Relaxed structures: SiO2

In SiO2, a fraction x of the Si atoms was replaced by Sn. Every composition used one cell of 12 atoms with 4 of these sites, and the atoms and the lattice relaxed.

SiO2 (P63/mmc), unstable to distortion according to a learned potential, relaxed in MS2 (VASP):
{"group": "P6_3/mmc", "cell": {"a": 5.232, "c": 8.539}, "sites": [["O", "2c", "1/3", "2/3", 0.25], ["O", "6g", 0, 0.5, 0], ["Si", "4f", "1/3", "2/3", 0.0625]]}

SnSi3O8 (P3m1), unstable to distortion according to a learned potential, relaxed in HSE06 (VASP):
{"group": "P3m1", "cell": {"a": 5.417, "c": 9.096}, "sites": [["O", "1b", "1/3", "2/3", 0.2814], ["O", "1c", "2/3", "1/3", 0.7399], ["O", "3d", 0.5003, 0.0006, 0.51], ["O", "3d", 0.5096, 0.0193, 0.9786], ["Si", "1b", "1/3", "2/3", 0.4585], ["Si", "1c", "2/3", "1/3", 0.5645], ["Si", "1c", "2/3", "1/3", 0.9164], ["Sn", "1b", "1/3", "2/3", 0.0734]]}

SnSi3O8 (P3m1), unstable to distortion according to a learned potential, relaxed in MS2 (VASP):
{"group": "P3m1", "cell": {"a": 5.414, "c": 9.142}, "sites": [["O", "1b", "1/3", "2/3", 0.2833], ["O", "1c", "2/3", "1/3", 0.7398], ["O", "3d", 0.5003, 0.0007, 0.5108], ["O", "3d", 0.5089, 0.0177, 0.9763], ["Si", "1b", "1/3", "2/3", 0.4599], ["Si", "1c", "2/3", "1/3", 0.5652], ["Si", "1c", "2/3", "1/3", 0.9154], ["Sn", "1b", "1/3", "2/3", 0.0751]]}

SnSiO4 (P63mc), unstable to distortion according to a learned potential, relaxed in HSE06 (VASP):
{"group": "P6_3mc", "cell": {"a": 5.726, "c": 9.335}, "sites": [["O", "2b", "1/3", "2/3", 0.2654], ["O", "6c", 0.0279, 0.514, 0.495], ["Si", "2b", "1/3", "2/3", 0.4375], ["Sn", "2b", "1/3", "2/3", 0.062]]}

SnSiO4 (P63mc), unstable to distortion according to a learned potential, relaxed in MS2 (VASP):
{"group": "P6_3mc", "cell": {"a": 5.748, "c": 9.362}, "sites": [["O", "2b", "1/3", "2/3", 0.2656], ["O", "6c", 0.0289, 0.5144, 0.4951], ["Si", "2b", "1/3", "2/3", 0.4374], ["Sn", "2b", "1/3", "2/3", 0.0617]]}

Sn3SiO8 (P3m1), unstable to distortion according to a learned potential, relaxed in HSE06 (VASP):
{"group": "P3m1", "cell": {"a": 5.924, "c": 9.884}, "sites": [["O", "1a", 0, 0, 0.7232], ["O", "1c", "2/3", "1/3", 0.2656], ["O", "3d", 0.3024, 0.1512, 0.509], ["O", "3d", 0.3351, 0.1676, 0.9921], ["Si", "1a", 0, 0, 0.5605], ["Sn", "1a", 0, 0, 0.9157], ["Sn", "1c", "2/3", "1/3", 0.0733], ["Sn", "1c", "2/3", "1/3", 0.4584]]}

Sn3SiO8 (P3m1), unstable to distortion according to a learned potential, relaxed in PBEsol (VASP):
{"group": "P3m1", "cell": {"a": 5.949, "c": 9.922}, "sites": [["O", "1a", 0, 0, 0.7238], ["O", "1c", "2/3", "1/3", 0.2664], ["O", "3d", 0.302, 0.151, 0.5087], ["O", "3d", 0.3368, 0.1684, 0.9908], ["Si", "1a", 0, 0, 0.561], ["Sn", "1a", 0, 0, 0.9165], ["Sn", "1c", "2/3", "1/3", 0.0743], ["Sn", "1c", "2/3", "1/3", 0.4594]]}

Sn3SiO8 (P3m1), unstable to distortion according to a learned potential, relaxed in r2SCAN (VASP):
{"group": "P3m1", "cell": {"a": 5.94, "c": 9.915}, "sites": [["O", "1a", 0, 0, 0.7229], ["O", "1c", "2/3", "1/3", 0.2663], ["O", "3d", 0.3016, 0.1508, 0.5089], ["O", "3d", 0.3358, 0.1679, 0.9915], ["Si", "1a", 0, 0, 0.5606], ["Sn", "1a", 0, 0, 0.9156], ["Sn", "1c", "2/3", "1/3", 0.074], ["Sn", "1c", "2/3", "1/3", 0.4593]]}

Sn3SiO8 (P3m1), unstable to distortion according to a learned potential, relaxed in MS2 (VASP):
{"group": "P3m1", "cell": {"a": 5.948, "c": 9.942}, "sites": [["O", "1a", 0, 0, 0.7225], ["O", "1c", "2/3", "1/3", 0.2675], ["O", "3d", 0.3009, 0.1504, 0.5087], ["O", "3d", 0.3367, 0.1683, 0.9909], ["Si", "1a", 0, 0, 0.5606], ["Sn", "1a", 0, 0, 0.9152], ["Sn", "1c", "2/3", "1/3", 0.0752], ["Sn", "1c", "2/3", "1/3", 0.4605]]}

SnO2 (P63/mmc), unstable to distortion according to a learned potential, relaxed in HSE06 (VASP):
{"group": "P6_3/mmc", "cell": {"a": 6.227, "c": 10.163}, "sites": [["O", "2c", "1/3", "2/3", 0.25], ["O", "6g", 0, 0.5, 0], ["Sn", "4f", "1/3", "2/3", 0.0624]]}

SnO2 (P63/mmc), unstable to distortion according to a learned potential, relaxed in MS2 (VASP):
{"group": "P6_3/mmc", "cell": {"a": 6.275, "c": 10.221}, "sites": [["O", "2c", "1/3", "2/3", 0.25], ["O", "6g", 0, 0.5, 0], ["Sn", "4f", "1/3", "2/3", 0.0621]]}
